Relaxed structures: ScPd2Ga

In ScPd2Ga, every Ga atom was replaced by Al or In. Each began in the structure of ScPd2Ga, and the atoms and the lattice relaxed within its symmetry.

ScPd2Ga (Fm-3m), relaxed in rev-vdW-DF2 (CP2K):
{"group": "Fm-3m", "cell": {"a": 6.359}, "sites": [["Ga", "4a", 0, 0, 0], ["Pd", "8c", 0.25, 0.25, 0.25], ["Sc", "4b", 0, 0, 0.5]]}

ScPd2Al (Fm-3m), relaxed in rev-vdW-DF2 (CP2K):
{"group": "Fm-3m", "cell": {"a": 6.359}, "sites": [["Al", "4a", 0, 0, 0], ["Pd", "8c", 0.25, 0.25, 0.25], ["Sc", "4b", 0, 0, 0.5]]}

ScPd2In (Fm-3m), relaxed in rev-vdW-DF2 (CP2K):
{"group": "Fm-3m", "cell": {"a": 6.554}, "sites": [["In", "4a", 0, 0, 0], ["Pd", "8c", 0.25, 0.25, 0.25], ["Sc", "4b", 0, 0, 0.5]]}

ScPd2Al (Fm-3m), held on the lattice of ScPd2Ga, relaxed in PBEsol (VASP):
{"group": "Fm-3m", "cell": {"a": 6.296}, "sites": [["Al", "4a", 0, 0, 0], ["Pd", "8c", 0.25, 0.25, 0.25], ["Sc", "4b", 0, 0, 0.5]]}

ScPd2Al (Fm-3m), held on the lattice of ScPd2Ga, relaxed in LDA (GPAW):
{"group": "Fm-3m", "cell": {"a": 6.233}, "sites": [["Al", "4a", 0, 0, 0], ["Pd", "8c", 0.25, 0.25, 0.25], ["Sc", "4b", 0, 0, 0.5]]}

ScPd2Al (Fm-3m), held on the lattice of ScPd2Ga, relaxed in rev-vdW-DF2 (CP2K):
{"group": "Fm-3m", "cell": {"a": 6.359}, "sites": [["Al", "4a", 0, 0, 0], ["Pd", "8c", 0.25, 0.25, 0.25], ["Sc", "4b", 0, 0, 0.5]]}
